ZrMo2TiSi4 (Pmm2)

ZrMo2TiSi4 was modelled from ZrW2TiSi4 (Pmm2; itself made from TiSi by substitution) by replacing W by Mo.

How was it computed?
VASP relaxed the cell in LDA, with PBE PAW potentials (Si, Ti_sv, Zr_sv, Mo_sv), a 450 eV cutoff, Gaussian smearing of 0.1 eV. That geometry also served for LAK (VASP). A copy was also relaxed with the machine-learned potential PET-OMAD-S.

Computing times, on virtual CPUs of a shared server
Method | k-points | One run
LDA (VASP) | 13×5×7 | 2.2 min on 1 CPU
LAK (VASP) | 13×5×7 | 4.1 min on 2 CPUs
PET-OMAD-S | n/a | under 1 s on 1 CPU
One run is the wall time to compute the 8-atom cell from scratch, at fixed geometry with those k-points, plus any analysis of its bands, orbitals and charges, which differs between methods.

The density of states is a broadened average over interpolated bands, and can be 20% or more from the value at the Fermi level itself.

What does the calculation predict?
Property | Method and value
Formation energy (eV/atom) | LDA gives −0.402, PET-OMAD-S gives −0.420
Volume per atom (Å³) | LDA gives 15.16, PET-OMAD-S gives 15.51
Bulk modulus (GPa) | PET-OMAD-S gives 151
Density of states at E_F (states/eV per atom) | LDA gives 0.51, LAK gives 0.44

It has no band gap in LDA, and the states at the Fermi level are mainly Mo d and Ti d.

What is known of its stability?
At 0 K, PET-OMAD-S finds it unstable, with imaginary vibration in a supercell of 64 atoms (down to 59i cm⁻¹).

Where are the atoms?
data_ZrMo2TiSi4
_symmetry_space_group_name_H-M 'Pmm2'
_symmetry_Int_Tables_number 25
_cell_length_a 2.974
_cell_length_b 7.926
_cell_length_c 5.143
_cell_angle_alpha 90
_cell_angle_beta 90
_cell_angle_gamma 90
loop_
_atom_site_label
_atom_site_fract_x
_atom_site_fract_y
_atom_site_fract_z
Si1 0 0.2614 0.6237
Si2 0.5 0.267 0.1439
Ti1 0.5 0 0.467
Zr1 0 0 0.9684
Mo1 0 0.5 0.9657
Mo2 0.5 0.5 0.4696